Relaxed structures: Hf3Nb2C3N2

The outermost plane of C on both faces of a (110) film of Hf3Nb2C3N2 was replaced by B, Si or Ge. The film has 40 atoms in its cell. They relaxed, at the in-plane lattice that an earlier step gave it.

A (110) film of Hf3Nb2C3N2, about 9 Å thick (on the ordered crystal's own axes), relaxed in PBEsol:
40
Lattice="4.4971 0 0 -2.2485 11.3117 0 0 0 19.7458" pbc="T T F"
C 0 0 6.39
Hf 2.249 0 6.53
N 2.249 2.272 6.524
C 0 4.559 6.481
C 2.249 6.753 6.481
N 0 9.04 6.524
Hf 0 2.303 6.589
Hf 2.249 9.008 6.589
Nb 2.249 4.582 6.689
Nb 0 6.729 6.689
C 2.249 0 8.693
N 0 2.277 8.693
C 2.249 4.535 8.723
C 0 6.776 8.723
N 2.249 9.035 8.693
Hf 0 0 8.763
Hf 2.249 2.266 8.786
Nb 0 4.57 8.822
Nb 2.249 6.742 8.822
Hf 0 9.046 8.786
Nb 2.249 4.57 10.924
Nb 0 6.742 10.924
Hf 2.249 0 10.983
Hf 0 2.266 10.96
C 0 4.535 11.023
C 2.249 6.776 11.023
Hf 2.249 9.046 10.96
C 0 0 11.053
N 2.249 2.277 11.053
N 0 9.035 11.053
Nb 0 4.582 13.056
Nb 2.249 6.729 13.056
Hf 0 0 13.215
N 0 2.272 13.222
Hf 2.249 2.303 13.157
Hf 0 9.008 13.157
N 2.249 9.04 13.222
C 2.249 4.559 13.264
C 0 6.753 13.264
C 2.249 0 13.356

A (110) film of Hf3Nb2C3N2, about 9 Å thick (on the ordered crystal's own axes), relaxed in r2SCAN:
40
Lattice="4.4971 0 0 -2.2485 11.3117 0 0 0 19.7458" pbc="T T F"
C 0 0 6.344
C 0 4.553 6.438
C 2.249 6.759 6.438
Hf 2.249 0 6.504
N 2.249 2.264 6.513
N 0 9.047 6.513
Hf 0 2.305 6.557
Hf 2.249 9.007 6.557
Nb 2.249 4.594 6.661
Nb 0 6.718 6.661
C 2.249 0 8.678
N 0 2.271 8.674
C 2.249 4.53 8.702
C 0 6.782 8.702
N 2.249 9.041 8.674
Hf 0 0 8.761
Hf 2.249 2.264 8.777
Nb 0 4.576 8.825
Nb 2.249 6.736 8.825
Hf 0 9.048 8.777
Nb 2.249 4.576 10.921
Nb 0 6.736 10.921
Hf 2.249 0 10.985
Hf 0 2.264 10.969
C 0 4.53 11.044
C 2.249 6.782 11.044
Hf 2.249 9.048 10.969
C 0 0 11.067
N 2.249 2.271 11.072
N 0 9.041 11.072
Nb 0 4.594 13.084
Nb 2.249 6.718 13.084
Hf 0 0 13.242
N 0 2.264 13.233
Hf 2.249 2.305 13.189
Hf 0 9.007 13.189
N 2.249 9.047 13.233
C 2.249 4.553 13.308
C 0 6.759 13.308
C 2.249 0 13.402

A (110) film of Hf3Nb2C3N2, about 9 Å thick (on the ordered crystal's own axes), with B for the outermost C, relaxed in PBEsol:
40
Lattice="4.4971 0 0 -2.2485 11.3117 0 0 0 19.9665" pbc="T T F"
B 0 0 6.397
B 0 4.587 6.492
B 2.249 6.725 6.492
Hf 2.249 0 6.618
N 2.249 2.266 6.634
N 0 9.046 6.634
Hf 0 2.293 6.668
Hf 2.249 9.019 6.668
Nb 2.249 4.476 6.774
Nb 0 6.836 6.774
C 2.249 0 8.824
N 0 2.265 8.808
C 2.249 4.532 8.839
C 0 6.78 8.839
N 2.249 9.047 8.808
Hf 0 0 8.876
Hf 2.249 2.278 8.89
Nb 0 4.576 8.925
Nb 2.249 6.736 8.925
Hf 0 9.033 8.89
Nb 2.249 4.576 11.041
Nb 0 6.736 11.041
C 0 0 11.142
Hf 2.249 0 11.09
Hf 0 2.278 11.077
C 0 4.532 11.128
C 2.249 6.78 11.128
Hf 2.249 9.033 11.077
N 2.249 2.265 11.158
N 0 9.047 11.158
Nb 0 4.476 13.192
Nb 2.249 6.836 13.192
Hf 0 0 13.348
N 0 2.266 13.332
Hf 2.249 2.293 13.299
Hf 0 9.019 13.299
N 2.249 9.046 13.332
B 2.249 4.587 13.475
B 0 6.725 13.475
B 2.249 0 13.57

A (110) film of Hf3Nb2C3N2, about 9 Å thick (on the ordered crystal's own axes), with B for the outermost C, relaxed in r2SCAN:
40
Lattice="4.4971 0 0 -2.2485 11.3117 0 0 0 19.9665" pbc="T T F"
B 0 0 6.358
B 0 4.58 6.451
B 2.249 6.732 6.451
Hf 2.249 0 6.588
Hf 0 2.293 6.632
N 2.249 2.261 6.633
Hf 2.249 9.019 6.632
N 0 9.051 6.633
Nb 2.249 4.487 6.743
Nb 0 6.824 6.743
C 2.249 0 8.815
N 0 2.257 8.794
C 2.249 4.528 8.817
C 0 6.783 8.817
N 2.249 9.055 8.794
Hf 0 0 8.867
Hf 2.249 2.281 8.877
Nb 0 4.581 8.92
Nb 2.249 6.731 8.92
Hf 0 9.031 8.877
Nb 2.249 4.581 11.046
Nb 0 6.731 11.046
Hf 2.249 0 11.099
Hf 0 2.281 11.09
C 0 4.528 11.149
C 2.249 6.783 11.149
Hf 2.249 9.031 11.09
C 0 0 11.152
N 2.249 2.257 11.173
N 0 9.055 11.173
Nb 0 4.487 13.224
Nb 2.249 6.824 13.224
N 0 2.261 13.333
Hf 2.249 2.293 13.335
Hf 0 9.019 13.335
N 2.249 9.051 13.333
Hf 0 0 13.379
B 2.249 4.58 13.516
B 0 6.732 13.516
B 2.249 0 13.608

A (110) film of Hf3Nb2C3N2, about 9 Å thick (on the ordered crystal's own axes), with Si for the outermost C, relaxed in PBEsol:
40
Lattice="4.4971 0 0 -2.2485 11.3117 0 0 0 19.9665" pbc="T T F"
Si 0 0 5.366
Si 0 4.669 5.635
Si 2.249 6.643 5.635
Hf 2.249 0 6.598
Hf 0 2.298 6.612
Hf 2.249 9.014 6.612
N 2.249 2.253 6.717
N 0 9.059 6.717
Nb 2.249 4.366 6.766
Nb 0 6.946 6.766
C 2.249 0 8.835
N 0 2.245 8.792
N 2.249 9.066 8.792
Hf 0 0 8.917
Hf 2.249 2.272 8.884
C 2.249 4.539 8.875
Nb 0 4.581 8.918
Nb 2.249 6.731 8.918
C 0 6.773 8.875
Hf 0 9.04 8.884
Hf 2.249 0 11.05
Nb 2.249 4.581 11.048
Nb 0 6.731 11.048
C 0 0 11.131
Hf 0 2.272 11.083
C 0 4.539 11.092
C 2.249 6.773 11.092
Hf 2.249 9.04 11.083
N 2.249 2.245 11.174
N 0 9.066 11.174
N 0 2.253 13.249
Nb 0 4.366 13.201
Nb 2.249 6.946 13.201
N 2.249 9.059 13.249
Hf 0 0 13.368
Hf 2.249 2.298 13.355
Hf 0 9.014 13.355
Si 2.249 4.669 14.331
Si 0 6.643 14.331
Si 2.249 0 14.601

A (110) film of Hf3Nb2C3N2, about 9 Å thick (on the ordered crystal's own axes), with Si for the outermost C, relaxed in r2SCAN:
40
Lattice="4.4971 0 0 -2.2485 11.3117 0 0 0 19.9665" pbc="T T F"
Si 0 0 5.3
Si 0 4.656 5.565
Si 2.249 6.655 5.565
Hf 2.249 0 6.551
Hf 0 2.303 6.558
Hf 2.249 9.009 6.558
N 2.249 2.246 6.716
Nb 2.249 4.388 6.727
Nb 0 6.923 6.727
N 0 9.066 6.716
C 2.249 0 8.819
N 0 2.237 8.786
N 2.249 9.075 8.786
Hf 0 0 8.912
Hf 2.249 2.279 8.861
C 2.249 4.537 8.855
Nb 0 4.58 8.916
Nb 2.249 6.732 8.916
C 0 6.774 8.855
Hf 0 9.033 8.861
C 0 0 11.147
Hf 2.249 0 11.055
Hf 0 2.279 11.105
C 0 4.537 11.112
Nb 2.249 4.58 11.05
Nb 0 6.732 11.05
C 2.249 6.774 11.112
Hf 2.249 9.033 11.105
N 2.249 2.237 11.181
N 0 9.075 11.181
Nb 0 4.388 13.24
Nb 2.249 6.923 13.24
N 0 2.246 13.25
N 2.249 9.066 13.25
Hf 0 0 13.416
Hf 2.249 2.303 13.408
Hf 0 9.009 13.408
Si 2.249 4.656 14.402
Si 0 6.655 14.402
Si 2.249 0 14.666

A (110) film of Hf3Nb2C3N2, about 9 Å thick (on the ordered crystal's own axes), with Ge for the outermost C, relaxed in PBEsol:
40
Lattice="4.4971 0 0 -2.2485 11.3117 0 0 0 19.9665" pbc="T T F"
Ge 0 0 5.283
Ge 0 4.615 5.458
Ge 2.249 6.697 5.458
Hf 2.249 0 6.596
Hf 0 2.296 6.624
Hf 2.249 9.016 6.624
N 2.249 2.263 6.723
N 0 9.049 6.723
Nb 2.249 4.383 6.751
Nb 0 6.929 6.751
C 2.249 0 8.833
N 0 2.251 8.799
N 2.249 9.061 8.799
Hf 0 0 8.915
Hf 2.249 2.273 8.882
C 2.249 4.536 8.861
Nb 0 4.58 8.928
Nb 2.249 6.731 8.928
C 0 6.775 8.861
Hf 0 9.039 8.882
Nb 2.249 4.58 11.039
Nb 0 6.731 11.039
C 0 0 11.134
Hf 2.249 0 11.051
Hf 0 2.273 11.084
C 0 4.536 11.105
C 2.249 6.775 11.105
Hf 2.249 9.039 11.084
N 2.249 2.251 11.167
N 0 9.061 11.167
N 0 2.263 13.244
Nb 0 4.383 13.216
Nb 2.249 6.929 13.216
N 2.249 9.049 13.244
Hf 2.249 2.296 13.343
Hf 0 9.016 13.343
Hf 0 0 13.37
Ge 2.249 4.615 14.509
Ge 0 6.697 14.509
Ge 2.249 0 14.684

A (110) film of Hf3Nb2C3N2, about 9 Å thick (on the ordered crystal's own axes), with Ge for the outermost C, relaxed in r2SCAN:
40
Lattice="4.4971 0 0 -2.2485 11.3117 0 0 0 19.9665" pbc="T T F"
Ge 0 0 5.23
Ge 0 4.593 5.377
Ge 2.249 6.719 5.377
Hf 2.249 0 6.553
Hf 0 2.302 6.577
Hf 2.249 9.009 6.577
N 2.249 2.257 6.724
Nb 2.249 4.405 6.707
Nb 0 6.907 6.707
N 0 9.054 6.724
C 2.249 0 8.82
N 0 2.244 8.792
C 2.249 4.535 8.837
C 0 6.776 8.837
N 2.249 9.068 8.792
Hf 0 0 8.911
Hf 2.249 2.28 8.863
Nb 0 4.581 8.928
Nb 2.249 6.73 8.928
Hf 0 9.032 8.863
Nb 2.249 4.581 11.039
Nb 0 6.73 11.039
C 0 0 11.147
Hf 2.249 0 11.056
Hf 0 2.28 11.103
C 0 4.535 11.13
C 2.249 6.776 11.13
Hf 2.249 9.032 11.103
N 2.249 2.244 11.175
N 0 9.068 11.175
N 0 2.257 13.243
N 2.249 9.054 13.243
Nb 0 4.405 13.26
Nb 2.249 6.907 13.26
Hf 0 0 13.413
Hf 2.249 2.302 13.39
Hf 0 9.009 13.39
Ge 2.249 4.593 14.589
Ge 0 6.719 14.589
Ge 2.249 0 14.737
